Relaxed structures: AuCuIn2Sn4

One point defect at a time was put into AuCuIn2Sn4: In-on-Cu antisite; In-on-Sn antisite (next to 3 Cu); In-on-Au antisite. The perfect cell has 32 atoms. Its lattice was held, and the atoms relaxed.

AuCuIn2Sn4 (P3m1), relaxed in PBEsol:
{"group": "P3m1", "cell": {"a": 4.31, "c": 12.056}, "sites": [["Au", "1a", 0, 0, 0.0207], ["Cu", "1a", 0, 0, 0.2423], ["In", "1a", 0, 0, 0.4751], ["In", "1a", 0, 0, 0.7622], ["Sn", "1b", "1/3", "2/3", 0.3256], ["Sn", "1b", "1/3", "2/3", 0.9159], ["Sn", "1c", "2/3", "1/3", 0.1395], ["Sn", "1c", "2/3", "1/3", 0.6187]]}

A neutral In-on-Cu antisite in AuCuIn2Sn4 (P3m1), 32-atom cell, relaxed in PBEsol (doubtful: the cell, or its vacuum, may be too small for this result):
{"group": "P3m1", "cell": {"a": 8.62, "c": 12.056}, "sites": [["Au", "1a", 0, 0, 0.9441], ["Au", "3d", 0.5076, 0.0152, 0], ["Cu", "3d", 0.0016, 0.5008, 0.7759], ["In", "1a", 0, 0, 0.2176], ["In", "1a", 0, 0, 0.4713], ["In", "1a", 0, 0, 0.7118], ["In", "3d", 0.0759, 0.538, 0.2469], ["In", "3d", 0.5299, 0.0597, 0.5163], ["Sn", "1b", "1/3", "2/3", 0.4649], ["Sn", "1b", "1/3", "2/3", 0.8794], ["Sn", "1c", "2/3", "1/3", 0.1256], ["Sn", "1c", "2/3", "1/3", 0.696], ["Sn", "3d", 0.1585, 0.3169, 0.0754], ["Sn", "3d", 0.1943, 0.3887, 0.666], ["Sn", "3d", 0.3471, 0.1735, 0.3432], ["Sn", "3d", 0.3517, 0.1758, 0.8729]]}

A neutral In-on-Cu antisite in AuCuIn2Sn4 (P3m1), 32-atom cell, relaxed in r2SCAN (doubtful: the cell, or its vacuum, may be too small for this result):
{"group": "P3m1", "cell": {"a": 8.684, "c": 12.126}, "sites": [["Au", "1a", 0, 0, 0.9604], ["Au", "3d", 0.5044, 0.0087, 0.9919], ["Cu", "3d", 0.0014, 0.5007, 0.768], ["In", "1a", 0, 0, 0.217], ["In", "1a", 0, 0, 0.4797], ["In", "1a", 0, 0, 0.7254], ["In", "3d", 0.0528, 0.5264, 0.2477], ["In", "3d", 0.5264, 0.0528, 0.5207], ["Sn", "1b", "1/3", "2/3", 0.4528], ["Sn", "1b", "1/3", "2/3", 0.8694], ["Sn", "1c", "2/3", "1/3", 0.1067], ["Sn", "1c", "2/3", "1/3", 0.6952], ["Sn", "3d", 0.1644, 0.3289, 0.0809], ["Sn", "3d", 0.1905, 0.3811, 0.6611], ["Sn", "3d", 0.3391, 0.1696, 0.355], ["Sn", "3d", 0.3491, 0.1746, 0.8724]]}

A neutral In-on-Sn antisite (next to 3 Cu) in AuCuIn2Sn4 (P3m1), 32-atom cell, relaxed in PBEsol:
{"group": "P3m1", "cell": {"a": 8.62, "c": 12.056}, "sites": [["Au", "1b", "1/3", "2/3", 0.9769], ["Au", "3d", 0.3325, 0.1662, 0.9792], ["Cu", "1b", "1/3", "2/3", 0.7565], ["Cu", "3d", 0.3368, 0.1684, 0.7576], ["In", "1a", 0, 0, 0.6762], ["In", "1b", "1/3", "2/3", 0.237], ["In", "1b", "1/3", "2/3", 0.5241], ["In", "3d", 0.3311, 0.1656, 0.5257], ["In", "3d", 0.3365, 0.1682, 0.2385], ["Sn", "1a", 0, 0, 0.0844], ["Sn", "1c", "2/3", "1/3", 0.3858], ["Sn", "1c", "2/3", "1/3", 0.8622], ["Sn", "3d", 0.0005, 0.5003, 0.6738], ["Sn", "3d", 0.0013, 0.5007, 0.0827], ["Sn", "3d", 0.1662, 0.3324, 0.8596], ["Sn", "3d", 0.1664, 0.3327, 0.3818]]}

A neutral In-on-Sn antisite (next to 3 Cu) in AuCuIn2Sn4 (P3m1), 32-atom cell, relaxed in r2SCAN:
{"group": "P3m1", "cell": {"a": 8.684, "c": 12.126}, "sites": [["Au", "1b", "1/3", "2/3", 0.9764], ["Au", "3d", 0.3328, 0.1664, 0.9794], ["Cu", "1b", "1/3", "2/3", 0.7558], ["Cu", "3d", 0.3368, 0.1684, 0.7572], ["In", "1a", 0, 0, 0.6759], ["In", "1b", "1/3", "2/3", 0.2381], ["In", "1b", "1/3", "2/3", 0.5245], ["In", "3d", 0.3335, 0.1668, 0.5254], ["In", "3d", 0.3348, 0.1674, 0.2394], ["Sn", "1a", 0, 0, 0.0829], ["Sn", "1c", "2/3", "1/3", 0.3839], ["Sn", "1c", "2/3", "1/3", 0.8618], ["Sn", "3d", 0.0004, 0.5002, 0.6749], ["Sn", "3d", 0.0018, 0.5009, 0.0822], ["Sn", "3d", 0.1662, 0.3323, 0.8588], ["Sn", "3d", 0.1663, 0.3326, 0.3829]]}

A neutral In-on-Au antisite in AuCuIn2Sn4 (P3m1), 32-atom cell, relaxed in PBEsol (doubtful: the cell, or its vacuum, may be too small for this result):
{"group": "P3m1", "cell": {"a": 8.62, "c": 12.056}, "sites": [["Au", "3d", 0.0064, 0.5032, 0.9727], ["Cu", "1a", 0, 0, 0.775], ["Cu", "3d", 0.5031, 0.0063, 0.7496], ["In", "1a", 0, 0, 0.2537], ["In", "1a", 0, 0, 0.5436], ["In", "1a", 0, 0, 0.9979], ["In", "3d", 0.0419, 0.5209, 0.515], ["In", "3d", 0.5296, 0.0593, 0.2446], ["Sn", "1b", "1/3", "2/3", 0.3132], ["Sn", "1b", "1/3", "2/3", 0.857], ["Sn", "1c", "2/3", "1/3", 0.0589], ["Sn", "1c", "2/3", "1/3", 0.6527], ["Sn", "3d", 0.1664, 0.3328, 0.6779], ["Sn", "3d", 0.1858, 0.3715, 0.1017], ["Sn", "3d", 0.3244, 0.1622, 0.4033], ["Sn", "3d", 0.3461, 0.173, 0.8511]]}
